Relaxed structures: Rb2NaLiTe2

One point defect at a time was put into Rb2NaLiTe2: Li vacancy; Na-on-Li antisite; Te vacancy. The perfect cell has 24 atoms. Its lattice was held, and the atoms relaxed.

A neutral Li vacancy in Rb2NaLiTe2 (P-4m2), 24-atom cell, spin-polarized, relaxed in r2SCAN (VASP):
{"group": "I-4m2", "cell": {"a": 10.191, "c": 16.298}, "sites": [["Li", "2b", 0, 0, 0.5], ["Li", "4f", 0, 0.5, 0.5013], ["Na", "8g", 0.2497, 0.2497, 0], ["Rb", "8i", 0, 0.2411, 0.8369], ["Rb", "8i", 0, 0.2449, 0.3289], ["Te", "8i", 0, 0.25, 0.6025], ["Te", "8i", 0, 0.27, 0.103]]}

A neutral Li vacancy in Rb2NaLiTe2 (P-4m2), 24-atom cell, spin-polarized, relaxed in PBEsol (GPAW):
{"group": "I-4m2", "cell": {"a": 10.051, "c": 16.179}, "sites": [["Li", "2b", 0, 0, 0.5], ["Li", "4f", 0, 0.5, 0.5011], ["Na", "8g", 0.2479, 0.2479, 0], ["Rb", "8i", 0, 0.241, 0.8355], ["Rb", "8i", 0, 0.2455, 0.3293], ["Te", "8i", 0, 0.2509, 0.6031], ["Te", "8i", 0, 0.2692, 0.1055]]}

A neutral Na-on-Li antisite in Rb2NaLiTe2 (P-4m2), 24-atom cell, relaxed in r2SCAN (VASP):
{"group": "I-4m2", "cell": {"a": 10.191, "c": 16.298}, "sites": [["Li", "2b", 0, 0, 0.5], ["Li", "4f", 0, 0.5, 0.0015], ["Na", "2a", 0, 0, 0], ["Na", "8g", 0.2498, 0.2498, 0.5], ["Rb", "8i", 0, 0.2488, 0.3302], ["Rb", "8i", 0, 0.251, 0.8293], ["Te", "8i", 0, 0.2506, 0.6007], ["Te", "8i", 0, 0.2582, 0.1036]]}

A neutral Na-on-Li antisite in Rb2NaLiTe2 (P-4m2), 24-atom cell, relaxed in PBEsol (GPAW):
{"group": "I-4m2", "cell": {"a": 10.051, "c": 16.179}, "sites": [["Li", "2c", 0, 0.5, 0.25], ["Li", "4e", 0, 0, 0.2486], ["Na", "2d", 0, 0.5, 0.75], ["Na", "8h", 0.2499, 0.2501, 0.75], ["Rb", "8i", 0, 0.2491, 0.5786], ["Rb", "8i", 0, 0.2514, 0.08], ["Te", "8i", 0, 0.2413, 0.8556], ["Te", "8i", 0, 0.2491, 0.3521]]}

A neutral Te vacancy in Rb2NaLiTe2 (P-4m2), 24-atom cell, relaxed in r2SCAN (VASP):
23
Lattice="0 10.1911 0 -10.1911 0 0 5.0956 5.0956 8.1488" pbc="T T T"
Li -7.597 2.548 0.014
Li -2.594 2.548 0.014
Na 0 5.095 0.029
Na 0 10.192 0.029
Li -7.847 7.643 0.123
Li -2.344 7.643 0.123
Te -7.627 5.128 1.627
Te -2.565 5.128 1.627
Te -7.627 10.159 1.627
Te -2.565 10.159 1.627
Rb -5.096 2.548 2.617
Rb 0 2.548 2.762
Rb -5.096 7.643 2.808
Rb 0 7.643 2.893
Rb -2.61 5.119 5.378
Rb 2.61 5.119 5.378
Rb -2.61 10.168 5.378
Rb 2.61 10.168 5.378
Te -5.096 7.643 6.544
Te -5.096 12.739 6.501
Te 0 7.643 6.604
Na 0 10.542 7.961
Na 0 14.935 7.961

A neutral Te vacancy in Rb2NaLiTe2 (P-4m2), 24-atom cell, relaxed in PBEsol (GPAW):
23
Lattice="0 10.0505 0 -10.0505 0 0 5.0253 5.0253 8.0895" pbc="T T T"
Li -7.497 2.513 0.011
Li -2.553 2.513 0.011
Na 0 5.026 0.035
Na 0 10.049 0.035
Li -7.736 7.538 0.131
Li -2.315 7.538 0.131
Te -7.516 5.053 1.642
Te -2.534 5.053 1.642
Te -7.516 10.023 1.642
Te -2.534 10.023 1.642
Rb -5.025 2.513 2.585
Rb 0 2.513 2.751
Rb -5.025 7.538 2.794
Rb 0 7.538 2.881
Rb -2.582 5.053 5.328
Rb 2.582 5.053 5.328
Rb -2.582 10.022 5.328
Rb 2.582 10.022 5.328
Te -5.025 12.563 6.426
Te -5.025 7.538 6.473
Te 0 7.538 6.54
Na 0 10.432 7.887
Na 0 14.694 7.887
